Relaxed structures: Mo4Ir3Pt

In Mo4Ir3Pt, every Ir atom was replaced by Al, Cu or Rh. Each began in the structure of Mo4Ir3Pt, and the atoms and the lattice relaxed within its symmetry.

Mo4Ir3Pt (Cmm2), relaxed in PBEsol (our DFT code):
{"group": "Cmm2", "cell": {"a": 5.476, "b": 8.841, "c": 4.823}, "sites": [["Ir", "2b", 0, 0.5, 0.3252], ["Ir", "4e", 0, 0.25, 0.6734], ["Mo", "4c", 0.25, 0.25, 0.1689], ["Mo", "4d", 0.2451, 0.5, 0.8304], ["Pt", "2a", 0, 0, 0.3297]]}

Mo4Ir3Pt (Cmm2), relaxed in optB86b-vdW (VASP):
{"group": "Cmm2", "cell": {"a": 5.51, "b": 8.892, "c": 4.852}, "sites": [["Ir", "2b", 0, 0.5, 0.3248], ["Ir", "4e", 0, 0.2498, 0.6738], ["Mo", "4c", 0.25, 0.25, 0.1687], ["Mo", "4d", 0.2448, 0.5, 0.8305], ["Pt", "2a", 0, 0, 0.3293]]}

Mo4Ir3Pt (Cmm2), relaxed in optPBE-vdW (VASP):
{"group": "Cmm2", "cell": {"a": 5.555, "b": 8.961, "c": 4.894}, "sites": [["Ir", "2b", 0, 0.5, 0.3242], ["Ir", "4e", 0, 0.2498, 0.6743], ["Mo", "4c", 0.25, 0.25, 0.1685], ["Mo", "4d", 0.2442, 0.5, 0.8305], ["Pt", "2a", 0, 0, 0.3292]]}

Mo4Ir3Pt (Cmm2), relaxed in r2SCAN+SOC (our DFT code):
{"group": "Cmm2", "cell": {"a": 5.501, "b": 8.878, "c": 4.85}, "sites": [["Ir", "2b", 0, 0.5, 0.325], ["Ir", "4e", 0, 0.2499, 0.6735], ["Mo", "4c", 0.25, 0.25, 0.1685], ["Mo", "4d", 0.2443, 0.5, 0.8306], ["Pt", "2a", 0, 0, 0.3297]]}

Mo4Ir3Pt (Cmm2), relaxed in HSE06 (our DFT code):
{"group": "Cmm2", "cell": {"a": 5.47, "b": 8.831, "c": 4.828}, "sites": [["Ir", "2b", 0, 0.5, 0.3248], ["Ir", "4e", 0, 0.2496, 0.6743], ["Mo", "4c", 0.25, 0.25, 0.1681], ["Mo", "4d", 0.242, 0.5, 0.8304], ["Pt", "2a", 0, 0, 0.3297]]}

Mo4Al3Pt (Cmm2), unstable to distortion according to a learned potential, relaxed in PBEsol (our DFT code):
{"group": "Cmm2", "cell": {"a": 5.356, "b": 9.055, "c": 4.935}, "sites": [["Al", "2b", 0, 0.5, 0.3523], ["Al", "4e", 0, 0.245, 0.6457], ["Mo", "4c", 0.25, 0.25, 0.141], ["Mo", "4d", 0.2391, 0.5, 0.8553], ["Pt", "2a", 0, 0, 0.3636]]}

Mo4Al3Pt (Cmm2), unstable to distortion according to a learned potential, relaxed in r2SCAN+SOC (our DFT code):
{"group": "Cmm2", "cell": {"a": 5.396, "b": 9.074, "c": 4.961}, "sites": [["Al", "2b", 0, 0.5, 0.353], ["Al", "4e", 0, 0.2454, 0.6441], ["Mo", "4c", 0.25, 0.25, 0.1393], ["Mo", "4d", 0.238, 0.5, 0.8563], ["Pt", "2a", 0, 0, 0.3677]]}

Mo4Cu3Pt (Cmm2), unstable to distortion according to a learned potential, relaxed in PBEsol (our DFT code):
{"group": "Cmm2", "cell": {"a": 5.252, "b": 8.757, "c": 4.798}, "sites": [["Cu", "2b", 0, 0.5, 0.3509], ["Cu", "4e", 0, 0.2503, 0.6514], ["Mo", "4c", 0.25, 0.25, 0.154], ["Mo", "4d", 0.2447, 0.5, 0.8413], ["Pt", "2a", 0, 0, 0.3557]]}

Mo4Cu3Pt (Cmm2), unstable to distortion according to a learned potential, relaxed in r2SCAN+SOC (our DFT code):
{"group": "Cmm2", "cell": {"a": 5.283, "b": 8.79, "c": 4.832}, "sites": [["Cu", "2b", 0, 0.5, 0.3534], ["Cu", "4e", 0, 0.2508, 0.6493], ["Mo", "4c", 0.25, 0.25, 0.152], ["Mo", "4d", 0.2447, 0.5, 0.8431], ["Pt", "2a", 0, 0, 0.3579]]}

Mo4Rh3Pt (Cmm2), relaxed in PBEsol (our DFT code):
{"group": "Cmm2", "cell": {"a": 5.439, "b": 8.797, "c": 4.813}, "sites": [["Mo", "4c", 0.25, 0.25, 0.1684], ["Mo", "4d", 0.2451, 0.5, 0.8297], ["Pt", "2a", 0, 0, 0.3309], ["Rh", "2b", 0, 0.5, 0.3287], ["Rh", "4e", 0, 0.2497, 0.672]]}

Mo4Rh3Pt (Cmm2), relaxed in optB86b-vdW (VASP):
{"group": "Cmm2", "cell": {"a": 5.469, "b": 8.845, "c": 4.84}, "sites": [["Mo", "4c", 0.25, 0.25, 0.1681], ["Mo", "4d", 0.2448, 0.5, 0.8299], ["Pt", "2a", 0, 0, 0.3308], ["Rh", "2b", 0, 0.5, 0.3287], ["Rh", "4e", 0, 0.2498, 0.6722]]}

Mo4Rh3Pt (Cmm2), relaxed in optPBE-vdW (VASP):
{"group": "Cmm2", "cell": {"a": 5.518, "b": 8.916, "c": 4.885}, "sites": [["Mo", "4c", 0.25, 0.25, 0.1678], ["Mo", "4d", 0.2439, 0.5, 0.8301], ["Pt", "2a", 0, 0, 0.3307], ["Rh", "2b", 0, 0.5, 0.3284], ["Rh", "4e", 0, 0.2496, 0.6726]]}

Mo4Rh3Pt (Cmm2), relaxed in r2SCAN+SOC (our DFT code):
{"group": "Cmm2", "cell": {"a": 5.463, "b": 8.841, "c": 4.844}, "sites": [["Mo", "4c", 0.25, 0.25, 0.168], ["Mo", "4d", 0.2443, 0.5, 0.8301], ["Pt", "2a", 0, 0, 0.3309], ["Rh", "2b", 0, 0.5, 0.3287], ["Rh", "4e", 0, 0.2496, 0.6722]]}

Mo4Rh3Pt (Cmm2), relaxed in HSE06 (our DFT code):
{"group": "Cmm2", "cell": {"a": 5.426, "b": 8.794, "c": 4.823}, "sites": [["Mo", "4c", 0.25, 0.25, 0.1676], ["Mo", "4d", 0.2411, 0.5, 0.8297], ["Pt", "2a", 0, 0, 0.3307], ["Rh", "2b", 0, 0.5, 0.3293], ["Rh", "4e", 0, 0.2493, 0.6727]]}

Mo4Cu3Pt (Cmm2), held on the lattice of Mo4Ir3Pt, relaxed in r2SCAN (our DFT code):
{"group": "Cmm2", "cell": {"a": 5.502, "b": 8.88, "c": 4.851}, "sites": [["Cu", "2b", 0, 0.5, 0.3515], ["Cu", "4e", 0, 0.2503, 0.6513], ["Mo", "4c", 0.25, 0.25, 0.1523], ["Mo", "4d", 0.2431, 0.5, 0.8421], ["Pt", "2a", 0, 0, 0.3569]]}

Mo4Cu3Pt (Cmm2), held on the lattice of Mo4Ir3Pt, relaxed in PBEsol (our DFT code):
{"group": "Cmm2", "cell": {"a": 5.476, "b": 8.84, "c": 4.823}, "sites": [["Cu", "2b", 0, 0.5, 0.3493], ["Cu", "4e", 0, 0.2497, 0.6535], ["Mo", "4c", 0.25, 0.25, 0.1543], ["Mo", "4d", 0.2436, 0.5, 0.8404], ["Pt", "2a", 0, 0, 0.3541]]}

Mo4Cu3Pt (Cmm2), held on the lattice of Mo4Ir3Pt, relaxed in r2SCAN+SOC (our DFT code):
{"group": "Cmm2", "cell": {"a": 5.501, "b": 8.878, "c": 4.85}, "sites": [["Cu", "2b", 0, 0.5, 0.3517], ["Cu", "4e", 0, 0.2503, 0.6513], ["Mo", "4c", 0.25, 0.25, 0.1525], ["Mo", "4d", 0.2434, 0.5, 0.8421], ["Pt", "2a", 0, 0, 0.3566]]}
